Crystal record: AgInNF (R3m)

AgInNF was derived from CuInNF (R3m; itself made from CdO by substitution) by replacing Cu by Ag.

VASP relaxed the cell in PBE+D3(BJ), with PBE PAW potentials (N, F, Ag, In_d), a 520 eV cutoff, Gaussian smearing of 0.1 eV.

Computing times, on virtual CPUs of a shared server
Method | k-points | One run
PBE+D3(BJ) (VASP) | 12×12×12 | 2.7 min on 1 CPU
One run is the wall time to compute the 4-atom cell from scratch, at fixed geometry with those k-points, plus any analysis of its bands, orbitals and charges, which differs between methods.

A machine-learned potential finds that this structure, once disturbed, distorts and gains at least 111 meV per atom.

The crystal is trigonal (R3m). Its primitive cell in extended XYZ format, in Å:
4
Lattice="-1.7093 2.9607 0 1.7093 2.9607 0 1.7093 -0.9869 -5.8234" pbc="T T T"
N 1.709 2.961 -4.689
F 0 1.974 -1.253
Ag 1.709 0.987 -3.068
In 0 1.974 -5.548

In has 3 F at 2.50 and 3 N at 2.15 Å; Ag has 3 F at 2.68 and 3 N at 2.55 Å.

Property | PBE+D3(BJ)
Formation energy (eV/atom) | −0.370
Volume per atom (Å³) | 14.74

It has no band gap in PBE+D3(BJ).